Be3Hg5S7Se (P3m1)

This crystal was derived from Cd3Zn5S7Se (P3m1; itself made from ZnS by substitution) by replacing Zn by Hg, then replacing Cd by Be.

How was it computed?
VASP relaxed the cell in r2SCAN, with PBE PAW potentials (Be, S, Se, Hg), a 450 eV cutoff, Gaussian smearing of 0.02 eV. That geometry also served for the hybrid HSE06 (VASP).

Computing times, on virtual CPUs of a shared Intel Xeon server
Method | k-points | One run
r2SCAN (VASP) | 7×7×1 | not given
r2SCAN (GPAW) | 7×7×1 | 4.3 min on 8 CPUs
MS2 (VASP) | 7×7×1 | not given
B3LYP (VASP) | 4×4×1 | not given
HSE06 (VASP) | 4×4×1 | not given
One run is the wall time to compute the 16-atom cell from scratch, at fixed geometry with those k-points, plus any analysis of its bands, orbitals and charges, which differs between methods. Semilocal runs correct the energies, forces and stresses of HSE06 (VASP) for a coarse k-mesh, and a single run's time leaves them out.

An atom moved by 0.9 Å as the cell relaxed, so its bonds may not be those that it was built with. Spin-orbit coupling is left out of the properties listed below, though the crystal holds Hg. The formation energy's elemental references include the S8 molecule. The HSE06 k-mesh is coarse, which can put its gap about 0.1 eV off.

Where are the atoms?
The crystal is trigonal, P3m1 (No. 156), with a = 3.873 Å, c = 26.810 Å. Its sites are S 1c (2/3, 1/3, 0.6284), 1b (1/3, 2/3, 0.9298), 1a (0, 0, 0.2040), 1a (0, 0, 0.8302), 1a (0, 0, 0.4897), 1b (1/3, 2/3, 0.7282), 1c (2/3, 1/3, 0.0665); Hg 1a (0, 0, 0.1119), 1c (2/3, 1/3, 0.9745), 1b (1/3, 2/3, 0.2494), 1a (0, 0, 0.3981), 1c (2/3, 1/3, 0.5355); Se 1b (1/3, 2/3, 0.3458); Be 1a (0, 0, 0.7532), 1b (1/3, 2/3, 0.8538), 1b (1/3, 2/3, 0.6514).

What does the calculation predict?
Property | Method and value
Band gap (eV) | r2SCAN gives 0.00, HSE06 gives 0.20
Formation energy (eV/atom) | r2SCAN gives −0.425
Volume per atom (Å³) | r2SCAN gives 21.77

It has no band gap in r2SCAN. In GPAW, r2SCAN gives a formation energy of −0.466 eV/atom. The hybrid B3LYP in the program VASP disagrees on the band gap, giving 0.54 eV.

What is known of its stability?
At 0 K, the machine-learned potential PET-OMat-S finds a vibration that is very soft or unstable.